Relaxed structures: Cs2TeCl6

In Cs2TeCl6, every Te atom was replaced by Ge or Se. Each began in the structure of Cs2TeCl6, and the atoms and the lattice relaxed within its symmetry.

Cs2TeCl6 (Fm-3m), relaxed in PBEsol (Quantum ESPRESSO):
{"group": "Fm-3m", "cell": {"a": 10.434}, "sites": [["Cl", "24e", 0, 0, 0.2447], ["Cs", "8c", 0.25, 0.25, 0.25], ["Te", "4a", 0, 0, 0]]}

Cs2TeCl6 (Fm-3m), relaxed in r2SCAN+rVV10 (VASP):
{"group": "Fm-3m", "cell": {"a": 10.368}, "sites": [["Cl", "24e", 0, 0, 0.2461], ["Cs", "8c", 0.25, 0.25, 0.25], ["Te", "4a", 0, 0, 0]]}

Cs2TeCl6 (Fm-3m), relaxed in LDA (SIESTA):
{"group": "Fm-3m", "cell": {"a": 9.943}, "sites": [["Cl", "24e", 0, 0, 0.2563], ["Cs", "8c", 0.25, 0.25, 0.25], ["Te", "4a", 0, 0, 0]]}

Cs2GeCl6 (Fm-3m), relaxed in PBEsol (Quantum ESPRESSO):
{"group": "Fm-3m", "cell": {"a": 10.204}, "sites": [["Cl", "24e", 0, 0, 0.2266], ["Cs", "8c", 0.25, 0.25, 0.25], ["Ge", "4a", 0, 0, 0]]}

Cs2GeCl6 (Fm-3m), relaxed in r2SCAN+rVV10 (VASP):
{"group": "Fm-3m", "cell": {"a": 10.143}, "sites": [["Cl", "24e", 0, 0, 0.2281], ["Cs", "8c", 0.25, 0.25, 0.25], ["Ge", "4a", 0, 0, 0]]}

Cs2GeCl6 (Fm-3m), relaxed in LDA (SIESTA):
{"group": "Fm-3m", "cell": {"a": 9.738}, "sites": [["Cl", "24e", 0, 0, 0.2386], ["Cs", "8c", 0.25, 0.25, 0.25], ["Ge", "4a", 0, 0, 0]]}

Cs2SeCl6 (Fm-3m), relaxed in PBEsol (Quantum ESPRESSO):
{"group": "Fm-3m", "cell": {"a": 10.248}, "sites": [["Cl", "24e", 0, 0, 0.235], ["Cs", "8c", 0.25, 0.25, 0.25], ["Se", "4a", 0, 0, 0]]}

Cs2SeCl6 (Fm-3m), relaxed in r2SCAN+rVV10 (VASP):
{"group": "Fm-3m", "cell": {"a": 10.201}, "sites": [["Cl", "24e", 0, 0, 0.2373], ["Cs", "8c", 0.25, 0.25, 0.25], ["Se", "4a", 0, 0, 0]]}

Cs2SeCl6 (Fm-3m), relaxed in LDA (SIESTA):
{"group": "Fm-3m", "cell": {"a": 9.787}, "sites": [["Cl", "24e", 0, 0, 0.2479], ["Cs", "8c", 0.25, 0.25, 0.25], ["Se", "4a", 0, 0, 0]]}
